Relaxed structures: IrPtPd2Si4

The amount of Cd in IrPtPd2Si4 was varied, by putting it in place of one Pd atom (next to 2 Pd, 2 Pt and 6 Si) in cells of 32 and 16 atoms. In each cell the atoms and the lattice relaxed.

IrPtPd2Si4 (Pm), relaxed in r2SCAN:
{"group": "Pm", "cell": {"a": 5.533, "b": 3.52, "c": 6.043, "beta": 90.51}, "sites": [["Ir", "1b", 0.9984, 0.5, 0.1945], ["Pd", "1a", 0.4978, 0, 0.6946], ["Pd", "1b", 0.4981, 0.5, 0.309], ["Pt", "1a", 0.9999, 0, 0.8029], ["Si", "1a", 0.1683, 0, 0.4175], ["Si", "1a", 0.693, 0, 0.0835], ["Si", "1b", 0.3144, 0.5, 0.9263], ["Si", "1b", 0.83, 0.5, 0.5715]]}

Cd substituting for Pd (next to 2 Pd, 2 Pt and 6 Si) in IrPtPd2Si4 (Pm), 12.5% Cd, relaxed in r2SCAN:
32
Lattice="-5.5378 0 -6.0219 5.6089 0 -6.0874 -5.5734 -7.1026 0.0328" pbc="T T T"
Pd -2.728 -5.353 -10.234
Pd -2.74 -1.767 -10.18
Si 0.872 0 -9.708
Si -4.546 -3.568 -9.536
Si -6.47 -5.325 -8.598
Si -0.896 -1.777 -8.631
Cd 2.839 0 -8.001
Pd -2.747 -3.567 -7.888
Pd -2.781 0 -7.864
Pt 0.068 0 -7.282
Pt -5.533 -3.571 -7.203
Pt 0.041 -3.531 -7.235
Si -3.797 -1.778 -6.495
Si -3.802 -5.236 -6.398
Si 1.771 -1.867 -6.431
Si -1.645 0 -5.554
Si -7.281 -3.554 -5.513
Si -1.708 -3.549 -5.546
Si 3.975 0 -5.463
Ir 0.013 -5.271 -4.9
Ir -5.561 -1.831 -4.867
Ir 0.004 -1.805 -4.871
Ir -5.569 -5.298 -4.838
Pd -2.764 -1.75 -4.179
Pd -2.776 -5.336 -4.126
Si -4.581 -3.535 -3.481
Si 0.94 0 -3.549
Si -6.433 -5.25 -2.583
Si -0.86 -1.853 -2.616
Pd -2.783 -3.535 -1.834
Pt -0.043 0 -1.225
Si -3.832 -5.325 -0.44

Cd substituting for Pd (next to 2 Pd, 2 Pt and 6 Si) in IrPtPd2Si4 (Pm), 12.5% Cd, relaxed in PBEsol:
32
Lattice="-5.5097 0 -5.9916 5.5697 0 -6.047 -5.5397 -7.082 0.0277" pbc="T T T"
Pd -2.739 -5.34 -10.168
Pd -2.751 -1.767 -10.116
Si 0.867 0 -9.654
Si -4.519 -3.559 -9.492
Si -0.907 -1.77 -8.573
Si -6.447 -5.312 -8.546
Cd 2.831 0 -7.96
Pd -2.718 -3.564 -7.855
Pd -2.748 0 -7.838
Pt -5.492 -3.566 -7.156
Pt 0.048 -3.516 -7.184
Pt 0.076 0 -7.224
Si -3.771 -1.773 -6.475
Si -3.774 -5.235 -6.376
Si 1.766 -1.847 -6.404
Si -7.253 -3.546 -5.477
Si -1.713 -3.536 -5.504
Si -1.656 0 -5.518
Si 3.925 0 -5.42
Ir -0.002 -5.255 -4.88
Ir -5.541 -1.827 -4.852
Ir -5.551 -5.285 -4.821
Ir -0.012 -1.797 -4.849
Pd -2.781 -5.315 -4.096
Pd -2.769 -1.742 -4.149
Si -4.549 -3.523 -3.473
Si 0.938 0 -3.529
Si -6.403 -5.231 -2.563
Si -0.863 -1.851 -2.591
Pd -2.748 -3.518 -1.836
Pt -0.03 0 -1.203
Si -3.801 -5.309 -0.456

Cd substituting for Pd (next to 2 Pd, 2 Pt and 6 Si) in IrPtPd2Si4 (Pm), 25% Cd, relaxed in r2SCAN:
16
Lattice="-5.6055 -3.5985 0.0459 5.6055 -3.5985 -0.0459 -0.0501 3.5985 6.0479" pbc="T T T"
Si -1.74 -3.598 0.491
Si 3.948 -3.598 0.597
Ir -0.043 -5.34 1.164
Ir -0.043 -1.857 1.164
Pd -2.82 -1.81 1.914
Pd 2.785 -1.788 1.868
Si 0.838 0 2.375
Si 0.934 -3.598 2.545
Si 4.706 -1.858 3.406
Si -0.9 -1.741 3.452
Cd 2.778 0 4.112
Pd -2.864 0 4.237
Pt 0.011 0 4.829
Pt -0.107 -3.598 4.859
Si 1.664 -1.901 5.639
Si 1.664 1.901 5.639

Cd substituting for Pd (next to 2 Pd, 2 Pt and 6 Si) in IrPtPd2Si4 (Pm), 25% Cd, relaxed in PBEsol:
16
Lattice="-5.5666 -3.5884 0.0407 5.5666 -3.5884 -0.0407 -0.0443 3.5884 6.0116" pbc="T T T"
Si -1.743 -3.588 0.494
Si 3.899 -3.588 0.606
Ir -0.053 -5.323 1.15
Ir -0.053 -1.854 1.15
Pd -2.82 -1.806 1.907
Pd 2.747 -1.782 1.867
Si 0.847 0 2.352
Si 0.936 -3.588 2.525
Si 4.668 -1.859 3.401
Si -0.898 -1.729 3.441
Cd 2.777 0 4.084
Pd -2.813 0 4.191
Pt -0.091 -3.588 4.841
Pt 0.033 0 4.818
Si 1.671 -1.893 5.593
Si 1.671 1.893 5.593
